Computed properties of LaIn2Ge2 (P-3m1)

LaIn2Ge2 was built from LaGa2Ge2 (P-3m1) by replacing Ga by In.

Structure relaxed by r2SCAN in a DFT program. Relaxed separately: the hybrid HSE06.

Computing times, on virtual CPUs of a shared AMD EPYC server
Method | k-points | One run
r2SCAN | 10×10×6 | 46 s on 1 CPU
r2SCAN+SOC | 10×10×6 | 52 s on 2 CPUs
HSE06 | 8×8×5 | 33 s on 4 CPUs
One run is the wall time to compute the 5-atom cell from scratch, at fixed geometry with those k-points, plus any analysis of its bands, orbitals and charges, which differs between methods.

The plasma energy is the unscreened one, from the bands' slopes on the Fermi surface, which was sampled on a fine grid of its own, and not on the k-mesh. It is not the plasmon's energy, which is shifted by transitions between bands. Among metals that have been measured, Drude fits to optical data mostly come within 10% of such values for simple and noble metals. They are up to about 40% lower for transition metals and their compounds, and lower still for strongly correlated ones. The mean over directions is a root mean square, and can be far from the value in any one direction: here the values in the basal plane and along c differ by a factor of up to 3.0. The resistivity is only the part that phonons cause in a perfect, ordered crystal, by the Boltzmann equation with harmonic phonons and no thermal expansion. In tests, half of 74 compounds measured 1.1 to 2 times r2SCAN's value, or 1.2 to 2.1 times PBEsol's, in part from their defects. A quarter measured more, carbides often several times as much, and a few about a third less than was computed. The mean over directions is the inverse of the mean conductivity, and is near a polycrystal's value. HSE06 tends to make a metal's bands too wide and its moments too large, so a GGA is often nearer to measurement.

data_LaIn2Ge2
_symmetry_space_group_name_H-M 'P-3m1'
_symmetry_Int_Tables_number 164
_cell_length_a 4.643
_cell_length_b 4.643
_cell_length_c 7
_cell_angle_alpha 90
_cell_angle_beta 90
_cell_angle_gamma 120
loop_
_atom_site_label
_atom_site_fract_x
_atom_site_fract_y
_atom_site_fract_z
In1 0.3333 0.6667 0.352
Ge1 0.6667 0.3333 0.2499
La1 0 0 0

Formation energy (eV/atom): r2SCAN gives −0.461, HSE06 gives −0.425
Volume per atom (Å³): r2SCAN gives 26.14, HSE06 gives 26.01
Resistivity from phonons at 300 K (mean over directions), in μΩ cm: r2SCAN gives 65.2
Drude plasma energy (mean over directions), in eV: r2SCAN gives 3.62

It has no band gap in r2SCAN. It has none in HSE06 either.

At 0 K, r2SCAN finds no imaginary vibration in a supercell of 160 atoms.